Relaxed structures: LaAlO3

Biaxial strain was applied to LaAlO3 in the (001) plane. Positive strain is tensile. The atoms and the rest of the lattice relaxed, so that the only stress is the imposed one.

LaAlO3 (Pm-3m), -0.75% biaxial strain in the (001) plane, relaxed in PBEsol (VASP):
{"group": "P4/mmm", "cell": {"a": 3.743, "c": 3.792}, "sites": [["Al", "1a", 0, 0, 0], ["La", "1d", 0.5, 0.5, 0.5], ["O", "1b", 0, 0, 0.5], ["O", "2f", 0, 0.5, 0]]}

LaAlO3 (Pm-3m), -1.5% biaxial strain in the (001) plane, relaxed in PBEsol (VASP):
{"group": "P4/mmm", "cell": {"a": 3.715, "c": 3.814}, "sites": [["Al", "1a", 0, 0, 0], ["La", "1d", 0.5, 0.5, 0.5], ["O", "1b", 0, 0, 0.5], ["O", "2f", 0, 0.5, 0]]}

LaAlO3 (Pm-3m), -2.25% biaxial strain in the (001) plane, relaxed in PBEsol (VASP):
{"group": "P4/mmm", "cell": {"a": 3.686, "c": 3.836}, "sites": [["Al", "1a", 0, 0, 0], ["La", "1d", 0.5, 0.5, 0.5], ["O", "1b", 0, 0, 0.5], ["O", "2f", 0, 0.5, 0]]}

LaAlO3 (Pm-3m), -2.25% biaxial strain in the (001) plane, other dimensions held, relaxed in PBEsol (VASP):
{"group": "P4/mmm", "cell": {"a": 3.686, "c": 3.771}, "sites": [["Al", "1a", 0, 0, 0], ["La", "1d", 0.5, 0.5, 0.5], ["O", "1b", 0, 0, 0.5], ["O", "2f", 0, 0.5, 0]]}
